Relaxed structures: NaFeAs

The outermost plane of As on both faces of a (100) film of NaFeAs was replaced by N, Ga or Sn. The film has 12 atoms in its cell. They relaxed, at the in-plane lattice that an earlier step gave it.

A (100) film of NaFeAs, about 8 Å thick (on the ordered crystal's own axes), spin-polarized, relaxed in PBE (VASP):
12
Lattice="3.9286 0 0 0 6.9131 0 0 0 18.8941" pbc="T T F"
Na 0 2.086 6.064
As 0 5.731 6.383
Fe 1.964 6.817 6.903
Na 1.964 4.383 8.298
Fe 0 0.051 8.489
As 1.964 1.449 8.617
As 0 5.464 10.277
Fe 1.964 6.862 10.406
Na 0 2.53 10.596
Fe 0 0.096 11.991
As 1.964 1.182 12.511
Na 1.964 4.828 12.83

A (100) film of NaFeAs, about 8 Å thick (on the ordered crystal's own axes), with Ga for the outermost As, spin-polarized, relaxed in PBE (VASP):
12
Lattice="3.9286 0 0 0 6.9131 0 0 0 19.7847" pbc="T T F"
Na 0 2.158 6.601
Ga 0 5.756 6.756
Fe 1.964 6.801 7.497
Na 1.964 4.407 8.795
As 1.964 1.655 8.969
Fe 0 0.065 9.083
Fe 1.964 6.848 10.701
As 0 5.258 10.815
Na 0 2.506 10.99
Fe 0 0.112 12.288
Ga 1.964 1.157 13.028
Na 1.964 4.755 13.184

A (100) film of NaFeAs, about 8 Å thick (on the ordered crystal's own axes), with Sn for the outermost As, spin-polarized, relaxed in PBE (VASP):
12
Lattice="3.9286 0 0 0 6.9131 0 0 0 19.7847" pbc="T T F"
Na 0 2.147 6.436
Sn 0 5.561 6.474
Fe 1.964 6.876 7.428
Na 1.964 4.36 8.723
Fe 0 0.051 8.93
As 1.964 1.54 9.122
As 0 5.373 10.662
Fe 1.964 6.862 10.855
Na 0 2.553 11.061
Fe 0 0.037 12.357
Sn 1.964 1.352 13.311
Na 1.964 4.766 13.348
